Computed properties of GeTiO3 (Amm2)

The starting structure is that of PbZrO3 (Amm2), with Zr replaced by Ti and Pb replaced by Ge.

We optimised the atoms and lattice with plane-wave PBE in GPAW, keeping the symmetry. We then ran G0W0@PBEsol (VASP) and PBEsol+U (Quantum ESPRESSO; U = 3 eV on Ti 3d with ortho-atomic projectors) on the result. For comparison we relaxed it with the machine-learned potential MACE-MPA-0.

Computing times, on virtual CPUs of a shared server
Method | k-points | One run
PBE (GPAW) | 7×6×6 | 3.5 min on 2 CPUs
PBEsol+U (Quantum ESPRESSO) | 7×6×6 | not given
mBJ (VASP) | 7×6×6 | not given
G0W0@PBEsol (VASP) | 3×3×3 | not given
MACE-MPA-0 | n/a | under 1 s on 1 CPU
One run is the wall time to compute the 5-atom cell from scratch, at fixed geometry with those k-points, plus any analysis of its bands, orbitals and charges, which differs between methods.

A machine-learned potential finds that this structure, once disturbed, distorts and gains at least 41 meV per atom. The G0W0@PBEsol k-mesh misses a band edge, which was reached by a step of 0.50 eV along the PBE bands.

Property | Method and value
Band gap (eV) | PBE gives 2.07, G0W0@PBEsol gives 3.68, PBEsol+U gives 2.29
Formation energy (eV/atom) | PBE gives −2.167, MACE-MPA-0 gives −2.305
Volume per atom (Å³) | PBE gives 12.64, MACE-MPA-0 gives 12.52
Harmonic-mean hole mass (m_e) | PBE gives 0.77, PBEsol+U gives 0.75

In PBE the gap is indirect; the valence edge is mainly O p and Ge s; the conduction edge is mainly Ti d.

At 0 K, MACE-MPA-0 finds it unstable, with imaginary vibration at the zone centre (down to 204i cm⁻¹).

{"space_group": "Amm2 (No. 38)", "abc_angstrom": [3.77, 5.586, 6.001], "angles": [90, 90, 90], "sites": [["O", "4e", 0.5, 0.2602, 0.3132], ["O", "2a", 0, 0, 0.5822], ["Ti", "2b", 0.5, 0, 0.4936], ["Ge", "2a", 0, 0, 0.9049]]}

Ti has 6 O at 1.81 to 2.34 Å; Ge has 5 O at 1.94 to 2.38 Å.